Relaxed structures: ZrSiS

In strained ZrSiS, one Zr atom in 8 was replaced by Ti, Sn or Hf. All runs used one cell of 24 atoms, in which the atoms and the lattice normal to the strained plane relaxed.

Ti substituting for Zr in ZrSiS (P4/nmm), under -2.4% of biaxial strain in the (001) plane, 1 in 8, relaxed in PBEsol (VASP):
{"group": "I4mm", "cell": {"a": 6.876, "c": 16.223}, "sites": [["S", "2a", 0, 0, 0.3088], ["S", "2a", 0, 0, 0.8109], ["S", "4b", 0, 0.5, 0.3106], ["S", "8c", 0.2436, 0.2436, 0.688], ["Si", "8d", 0, 0.2485, 0.5014], ["Si", "8d", 0, 0.2502, 0.0008], ["Ti", "2a", 0, 0, 0.629], ["Zr", "2a", 0, 0, 0.1354], ["Zr", "4b", 0, 0.5, 0.1348], ["Zr", "8c", 0.2497, 0.2497, 0.866]]}

Sn substituting for Zr in ZrSiS (P4/nmm), under -2.4% of biaxial strain in the (001) plane, 1 in 8, relaxed in PBEsol (VASP):
{"group": "I4mm", "cell": {"a": 6.876, "c": 16.603}, "sites": [["S", "2a", 0, 0, 0.3154], ["S", "2a", 0, 0, 0.8116], ["S", "4b", 0, 0.5, 0.3099], ["S", "8c", 0.239, 0.239, 0.193], ["Si", "8d", 0, 0.2507, 0.9988], ["Si", "8d", 0, 0.2524, 0.4968], ["Sn", "2a", 0, 0, 0.635], ["Zr", "2a", 0, 0, 0.1338], ["Zr", "4b", 0, 0.5, 0.1349], ["Zr", "8c", 0.2494, 0.2494, 0.8651]]}

Hf substituting for Zr in ZrSiS (P4/nmm), under -2.4% of biaxial strain in the (001) plane, 1 in 8, relaxed in PBEsol (VASP):
{"group": "I4mm", "cell": {"a": 6.876, "c": 16.325}, "sites": [["Hf", "2a", 0, 0, 0.6335], ["S", "2a", 0, 0, 0.3103], ["S", "2a", 0, 0, 0.8102], ["S", "4b", 0, 0.5, 0.3107], ["S", "8c", 0.2483, 0.2483, 0.689], ["Si", "8d", 0, 0.2498, 0.5003], ["Si", "8d", 0, 0.25, 0.0001], ["Zr", "2a", 0, 0, 0.1339], ["Zr", "4b", 0, 0.5, 0.1337], ["Zr", "8c", 0.25, 0.25, 0.8663]]}
